Relaxed structures: W2Mo2S3Se5

In W2Mo2S3Se5, one Mo atom in 6 (site 1 of 2) was replaced by V, Cr or Fe. All runs used one cell of 36 atoms, in which the atoms and the lattice relaxed.

W2Mo2S3Se5 (P3m1), relaxed in PBE+D3(BJ) (GPAW):
{"group": "P3m1", "cell": {"a": 3.229, "c": 25.024}, "sites": [["Mo", "1a", 0, 0, 0.3807], ["Mo", "1b", "1/3", "2/3", 0.6184], ["S", "1a", 0, 0, 0.0617], ["S", "1a", 0, 0, 0.5574], ["S", "1b", "1/3", "2/3", 0.4418], ["Se", "1a", 0, 0, 0.1916], ["Se", "1a", 0, 0, 0.6865], ["Se", "1b", "1/3", "2/3", 0.3128], ["Se", "1b", "1/3", "2/3", 0.8072], ["Se", "1b", "1/3", "2/3", 0.9434], ["W", "1a", 0, 0, 0.8753], ["W", "1b", "1/3", "2/3", 0.1231]]}

V substituting for Mo (site 1 of 2) in W2Mo2S3Se5 (P3m1), 1 in 6, spin-polarized, relaxed in PBE+D3(BJ) (GPAW):
{"group": "P31m", "cell": {"a": 5.599, "c": 24.826}, "sites": [["Mo", "2b", "1/3", "2/3", 0.3819], ["Mo", "3c", 0, 0.6666, 0.6168], ["S", "1a", 0, 0, 0.062], ["S", "1a", 0, 0, 0.5557], ["S", "2b", "1/3", "2/3", 0.062], ["S", "2b", "1/3", "2/3", 0.5555], ["S", "3c", 0, 0.6737, 0.441], ["Se", "1a", 0, 0, 0.1927], ["Se", "1a", 0, 0, 0.6854], ["Se", "2b", "1/3", "2/3", 0.1928], ["Se", "2b", "1/3", "2/3", 0.6854], ["Se", "3c", 0, 0.6667, 0.807], ["Se", "3c", 0, 0.6667, 0.9441], ["Se", "3c", 0, 0.6724, 0.3142], ["V", "1a", 0, 0, 0.3817], ["W", "1a", 0, 0, 0.8755], ["W", "2b", "1/3", "2/3", 0.8755], ["W", "3c", 0, 0.6665, 0.1237]]}

Cr substituting for Mo (site 1 of 2) in W2Mo2S3Se5 (P3m1), 1 in 6, relaxed in PBE+D3(BJ) (GPAW) (doubtful):
{"group": "P31m", "cell": {"a": 5.579, "c": 24.971}, "sites": [["Cr", "1a", 0, 0, 0.3806], ["Mo", "2b", "1/3", "2/3", 0.3814], ["Mo", "3c", 0, 0.6665, 0.6176], ["S", "1a", 0, 0, 0.0621], ["S", "1a", 0, 0, 0.5566], ["S", "2b", "1/3", "2/3", 0.0621], ["S", "2b", "1/3", "2/3", 0.5563], ["S", "3c", 0, 0.6795, 0.4404], ["Se", "1a", 0, 0, 0.1924], ["Se", "1a", 0, 0, 0.6859], ["Se", "2b", "1/3", "2/3", 0.1926], ["Se", "2b", "1/3", "2/3", 0.6859], ["Se", "3c", 0, 0.6667, 0.8068], ["Se", "3c", 0, 0.6667, 0.9436], ["Se", "3c", 0, 0.677, 0.3146], ["W", "1a", 0, 0, 0.8752], ["W", "2b", "1/3", "2/3", 0.8752], ["W", "3c", 0, 0.6665, 0.1237]]}

Fe substituting for Mo (site 1 of 2) in W2Mo2S3Se5 (P3m1), 1 in 6, spin-polarized, relaxed in PBE+D3(BJ) (GPAW):
{"group": "P31m", "cell": {"a": 5.589, "c": 24.927}, "sites": [["Fe", "1a", 0, 0, 0.3816], ["Mo", "2b", "1/3", "2/3", 0.3822], ["Mo", "3c", 0, 0.6665, 0.6172], ["S", "1a", 0, 0, 0.0621], ["S", "1a", 0, 0, 0.5562], ["S", "2b", "1/3", "2/3", 0.0621], ["S", "2b", "1/3", "2/3", 0.5559], ["S", "3c", 0, 0.6815, 0.4405], ["Se", "1a", 0, 0, 0.1924], ["Se", "1a", 0, 0, 0.6856], ["Se", "2b", "1/3", "2/3", 0.1927], ["Se", "2b", "1/3", "2/3", 0.6856], ["Se", "3c", 0, 0.6667, 0.9435], ["Se", "3c", 0, 0.6667, 0.8067], ["Se", "3c", 0, 0.6789, 0.315], ["W", "1a", 0, 0, 0.875], ["W", "2b", "1/3", "2/3", 0.875], ["W", "3c", 0, 0.6666, 0.1238]]}
